Relaxed structures: VCo2Pt

In VCo2Pt, one Co atom in 16 was replaced by Mn or Cu. All runs used one cell of 32 atoms, in which the atoms and the lattice relaxed.

Mn substituting for Co in VCo2Pt (P4/mmm), 1 in 16, spin-polarized, relaxed in r2SCAN (doubtful):
{"group": "Immm", "cell": {"a": 7.376, "b": 7.389, "c": 14.731}, "sites": [["Co", "2a", 0, 0, 0], ["Co", "2b", 0, 0.5, 0.5], ["Co", "2c", 0, 0, 0.5], ["Co", "4i", 0, 0, 0.2492], ["Co", "4j", 0, 0.5, 0.2488], ["Co", "8k", 0.25, 0.25, 0.25], ["Co", "8n", 0.2442, 0.2532, 0.5], ["Mn", "2d", 0, 0.5, 0], ["Pt", "8m", 0.2484, 0.5, 0.3745], ["Pt", "8m", 0.2488, 0, 0.3744], ["V", "8l", 0, 0.2467, 0.1273], ["V", "8l", 0, 0.249, 0.3742]]}

Mn substituting for Co in VCo2Pt (P4/mmm), 1 in 16, spin-polarized, relaxed in PBEsol (doubtful):
{"group": "Immm", "cell": {"a": 7.315, "b": 7.318, "c": 14.219}, "sites": [["Co", "2b", 0, 0.5, 0.5], ["Co", "2c", 0, 0, 0.5], ["Co", "2d", 0, 0.5, 0], ["Co", "4i", 0, 0, 0.2498], ["Co", "4j", 0, 0.5, 0.2508], ["Co", "8k", 0.25, 0.25, 0.25], ["Co", "8n", 0.2492, 0.2494, 0.5], ["Mn", "2a", 0, 0, 0], ["Pt", "8l", 0, 0.2494, 0.375], ["Pt", "8l", 0, 0.2507, 0.1255], ["V", "8m", 0.2492, 0.5, 0.3752], ["V", "8m", 0.2497, 0.5, 0.1254]]}

Cu substituting for Co in VCo2Pt (P4/mmm), 1 in 16, spin-polarized, relaxed in r2SCAN (doubtful):
{"group": "Immm", "cell": {"a": 7.342, "b": 7.41, "c": 14.67}, "sites": [["Co", "2b", 0, 0.5, 0.5], ["Co", "2c", 0, 0, 0.5], ["Co", "2d", 0, 0.5, 0], ["Co", "4i", 0, 0, 0.2493], ["Co", "4j", 0, 0.5, 0.2505], ["Co", "8k", 0.25, 0.25, 0.25], ["Co", "8n", 0.2467, 0.2467, 0.5], ["Cu", "2a", 0, 0, 0], ["Pt", "8m", 0.2496, 0, 0.3745], ["Pt", "8m", 0.2498, 0.5, 0.3749], ["V", "8l", 0, 0.2497, 0.3757], ["V", "8l", 0, 0.2527, 0.1279]]}

Cu substituting for Co in VCo2Pt (P4/mmm), 1 in 16, spin-polarized, relaxed in PBEsol:
{"group": "Immm", "cell": {"a": 7.285, "b": 7.334, "c": 14.252}, "sites": [["Co", "2a", 0, 0, 0], ["Co", "2b", 0, 0.5, 0.5], ["Co", "2c", 0, 0, 0.5], ["Co", "4i", 0, 0, 0.2492], ["Co", "4j", 0, 0.5, 0.2492], ["Co", "8k", 0.25, 0.25, 0.25], ["Co", "8n", 0.2466, 0.2521, 0.5], ["Cu", "2d", 0, 0.5, 0], ["Pt", "8m", 0.2495, 0, 0.3745], ["Pt", "8m", 0.2497, 0.5, 0.3749], ["V", "8l", 0, 0.2461, 0.1292], ["V", "8l", 0, 0.2503, 0.3762]]}
